Trigonal Cu4S2SeTe from first principles

This crystal was built from Zn4S2SeTe (P3m1; itself made from ZnS by substitution) by replacing Zn by Cd, then replacing Cd by Cu.

How was it computed?
GPAW relaxed the cell in PBEsol, with GPAW's PBE PAW data sets, plane waves to 550 eV, Gaussian smearing of 0.1 eV. A copy was also relaxed with the machine-learned potential PET-MAD-S 1.6.

Computing times, on virtual CPUs of a shared server
Method | k-points | One run
PBEsol (GPAW) | 11×11×3 | 1.9 min on 2 CPUs
SCAN (GPAW) | 11×11×3 | 2 min on 6 CPUs
PET-MAD-S 1.6 | n/a | under 1 s on 1 CPU
One run is the wall time to compute the 8-atom cell from scratch, at fixed geometry with those k-points, plus any analysis of its bands, orbitals and charges, which differs between methods.

The density of states is a broadened average over interpolated bands, and can be 20% or more from the value at the Fermi level itself. The formation energy's elemental references include the S8 molecule.

Where are the atoms?
data_Cu4S2SeTe
_symmetry_space_group_name_H-M 'P3m1'
_symmetry_Int_Tables_number 156
_cell_length_a 3.667
_cell_length_b 3.667
_cell_length_c 13.174
_cell_angle_alpha 90
_cell_angle_beta 90
_cell_angle_gamma 120
loop_
_atom_site_label
_atom_site_fract_x
_atom_site_fract_y
_atom_site_fract_z
S1 0.6667 0.3333 0.4264
S2 0.6667 0.3333 0.946
Cu1 0.3333 0.6667 0.0011
Cu2 0.6667 0.3333 0.2587
Cu3 0.3333 0.6667 0.4817
Cu4 0.6667 0.3333 0.78
Se1 0.3333 0.6667 0.1811
Te1 0.3333 0.6667 0.675

What does the calculation predict?
Property | PBEsol | PET-MAD-S 1.6
Formation energy (eV/atom) | −0.120 | −0.207
Volume per atom (Å³) | 19.18 | 19.62
Bulk modulus (GPa) | n/a | 79
Density of states at E_F (states/eV per atom) | 0.70 | n/a

It has no band gap in PBEsol.

What is known of its stability?
At 0 K, PET-MAD-S 1.6 finds no imaginary vibration in a supercell of 32 atoms.